Relaxed structures: YSc2In3Se6

In YSc2In3Se6, one Se atom in 18 (site 1 of 2) was replaced by Cl or Sb. All runs used one cell of 36 atoms, in which the atoms and the lattice relaxed.

Cl substituting for Se (site 1 of 2) in YSc2In3Se6 (C2/m), 1 in 18, relaxed in r2SCAN (doubtful: the cells may differ in a second way, such as a distortion that only some of them made, so their differences needn't come from the stated change):
36
Lattice="-1.1732 -5.9254 -8.0433 -1.1732 5.9254 -8.0433 10.275 5.9254 0.0361" pbc="T T T"
In -0.082 0 -12.427
In 6.836 4.056 -12.326
In 3.405 1.986 -11.705
In -0.071 3.981 -11.661
Se 1.056 -2.051 -9.592
Se 4.619 0 -9.613
Se 1.056 2.051 -9.592
Se 7.94 2.121 -9.593
Se 4.509 3.903 -9.584
Se 1.207 5.925 -9.613
Se 4.509 7.948 -9.584
Se 7.94 9.73 -9.593
Cl 8.041 5.925 -9.322
Sc 5.656 2.005 -8.062
Sc -1.142 -2.027 -7.962
Y 2.253 0 -8.003
Sc -1.142 2.027 -7.962
Sc 2.278 3.946 -8.037
Y 5.626 5.925 -7.963
Sc 2.278 7.905 -8.037
Se 0.001 -3.906 -6.463
Se 3.458 -2.053 -6.477
Se -0.131 0 -6.487
Se 6.721 0 -6.499
Se 3.458 2.053 -6.477
Se 0.001 3.906 -6.463
Se 3.27 5.925 -6.466
Se 6.873 3.866 -6.441
Se 6.873 7.985 -6.441
In 4.439 0 -4.463
In 8.009 1.869 -4.283
In 8 5.925 -4.287
In 4.578 3.939 -3.662
In 1.102 1.944 -3.618
Sc 6.83 3.921 -0.019
Y 10.256 5.925 -0.04

Cl substituting for Se (site 1 of 2) in YSc2In3Se6 (C2/m), 1 in 18, relaxed in PBEsol:
36
Lattice="-1.1336 -5.8448 -7.6169 -1.1336 5.8448 -7.6169 10.1473 5.8448 0.0023" pbc="T T T"
In 6.791 4.056 -11.574
In 6.791 7.634 -11.574
In -0.109 0 -11.496
In 3.358 1.94 -11.368
Se 1.035 -2.008 -9.211
Se 4.593 0 -9.216
Se 1.035 2.008 -9.211
Se 7.842 2.106 -9.232
Se 4.502 3.888 -9.173
Se 1.238 5.845 -9.215
Se 4.502 7.802 -9.173
Se 7.842 9.583 -9.232
Cl 7.926 5.845 -8.851
Sc 5.623 1.969 -7.653
Y 2.251 0 -7.637
Sc 2.262 3.882 -7.647
Sc -1.103 -2 -7.542
Sc -1.103 2 -7.542
Y 5.572 5.845 -7.456
Se 0.037 -3.857 -6.064
Se 3.424 -2.018 -6.059
Se -0.078 0 -6.059
Se 6.677 0 -6.149
Se 3.424 2.018 -6.059
Se 0.037 3.857 -6.064
Se 6.822 3.78 -5.961
Se 3.216 5.845 -5.989
Se 6.822 7.909 -5.961
In 4.527 0 -3.854
In 1.137 -1.892 -3.798
In 1.137 1.892 -3.798
In 4.491 3.904 -3.751
In 7.926 5.845 -3.766
Y -0.01 0 -0.113
Sc 3.396 1.963 -0.03
Sc 6.756 3.876 -0.036

Sb substituting for Se (site 1 of 2) in YSc2In3Se6 (C2/m), 1 in 18, relaxed in r2SCAN:
36
Lattice="-1.1426 -6.0244 -7.6113 -1.1426 6.0244 -7.6113 10.4266 6.0244 -0.0275" pbc="T T T"
Y -2.275 0 -15.151
Sc 4.668 4.029 -15.212
In 0.099 0 -11.396
In 3.523 1.951 -11.433
In 6.922 3.963 -11.272
In 6.922 8.086 -11.272
Sb 8.223 6.024 -9.474
Se 1.153 -2.105 -9.171
Se 8.084 2.033 -9.158
Se 1.153 2.105 -9.171
Se 4.593 3.896 -9.185
Se 4.593 8.152 -9.185
Se 8.084 10.016 -9.158
Se 4.747 0 -9.115
Se 1.243 6.024 -9.12
Y 5.758 6.024 -7.677
Sc -1.119 -2.071 -7.623
Y 2.335 0 -7.618
Sc 5.811 1.995 -7.601
Sc -1.119 2.071 -7.623
Sc 2.327 4.02 -7.62
Se 7.018 3.967 -6.151
Se 7.018 8.082 -6.151
Se 3.534 -2.088 -6.06
Se -0.103 0 -6.145
Se 3.534 2.088 -6.06
Se 3.402 6.024 -6.145
Se 0.089 -3.947 -6.019
Se 6.885 0 -6.041
Se 0.089 3.947 -6.019
In 8.097 6.024 -3.96
In 4.634 0 -3.884
In 1.138 -1.953 -3.784
In 1.138 1.953 -3.784
In 4.666 4.074 -3.822
Sc 3.47 2.004 -0.009

Sb substituting for Se (site 1 of 2) in YSc2In3Se6 (C2/m), 1 in 18, relaxed in PBEsol:
36
Lattice="-1.1247 -5.9177 -7.4894 -1.1247 5.9177 -7.4894 10.2393 5.9177 -0.0235" pbc="T T T"
Sc 4.577 3.95 -14.967
Y 7.996 5.918 -14.945
In 3.454 1.901 -11.258
In 0.114 0 -11.226
In 6.803 3.91 -11.182
In 3.426 5.918 -11.232
Sb 8.076 5.918 -9.325
Se 1.126 -2.066 -9.057
Se 7.928 2 -9.051
Se 1.126 2.066 -9.057
Se 4.508 3.833 -9.068
Se 4.508 8.002 -9.068
Se 7.928 9.835 -9.051
Se 4.66 0 -8.998
Se 1.224 5.918 -9.006
Sc 2.286 -3.939 -7.499
Sc -1.105 -2.03 -7.499
Y 2.284 0 -7.489
Sc -1.105 2.03 -7.499
Sc 5.702 1.968 -7.477
Sc 2.286 3.939 -7.499
Y 5.659 5.918 -7.543
Se -0.107 0 -6
Se 6.887 3.887 -6.001
Se 3.331 5.918 -6.01
Se 6.887 7.949 -6.001
Se 0.076 -3.881 -5.883
Se 3.465 -2.052 -5.924
Se 6.762 0 -5.908
Se 3.465 2.052 -5.924
Se 0.076 3.881 -5.883
In 4.579 4.017 -3.768
In 7.956 5.918 -3.787
In 1.121 -1.9 -3.744
In 1.121 1.9 -3.744
In 7.928 2.007 -3.692
